Computed properties of Y4Cd4AlGa3 (Imm2)

This crystal was derived from YZnAl (P63/mmc) by replacing Zn by Cd, then replacing 75% of the Al by Ga in an ordered pattern.

How was it computed?
We optimised the atoms and lattice with plane-wave r2SCAN in VASP, keeping the symmetry. We then ran BEEF-vdW (VASP) on the result. For comparison we relaxed it with PBEsol (VASP) and the machine-learned potential PET-OMat-S.

Computing times, on virtual CPUs of a shared Intel Xeon server
Method | k-points | One run
r2SCAN (VASP) | 8×8×8 | not given
r2SCAN (GPAW) | 8×8×8 | 18 min on 8 CPUs
PBEsol (VASP) | 8×8×8 | not given
BEEF-vdW (VASP) | 8×8×8 | not given
PET-OMat-S | n/a | under 1 s on 1 CPU
One run is the wall time to compute the 12-atom cell from scratch, at fixed geometry with those k-points, plus any analysis of its bands, orbitals and charges, which differs between methods.

A machine-learned potential finds that this structure, once disturbed, distorts and gains at least 33 meV per atom. BEEF-vdW is a GGA with nonlocal correlation for dispersion forces, fitted with surface chemistry in mind. The density of states is a broadened average over interpolated bands, and can be 20% or more from the value at the Fermi level itself.

Where are the atoms?
The crystal is orthorhombic, Imm2 (No. 44), with a = 4.616 Å, b = 14.579 Å, c = 8.020 Å. Its sites are Ga 2b (1/2, 0, 0.164), 4d (0, 0.2493, 0.334); Al 2a (0, 0, 0.668); Cd 4d (0, 0.2404, 0.667), 2a (0, 0, 0.334), 2b (0, 1/2, 0.332); Y 4d (0, 0.1258, 0.007), 4d (0, 0.3750, 0.992).

What does the calculation predict?
Property | Method and value
Formation energy (eV/atom) | r2SCAN gives −0.527, PBEsol gives −0.495, PET-OMat-S gives −0.455
Volume per atom (Å³) | r2SCAN gives 22.49, PBEsol gives 21.73, PET-OMat-S gives 22.75
Density of states within 0.4 eV of E_F (states/eV per atom) | r2SCAN gives 0.51, PBEsol gives 0.58, BEEF-vdW gives 0.57

It has no band gap in r2SCAN, and the states at the Fermi level are mainly Y d.

What is known of its stability?
At 0 K, PET-OMat-S finds it unstable, with imaginary vibration at the zone centre (down to 92i cm⁻¹).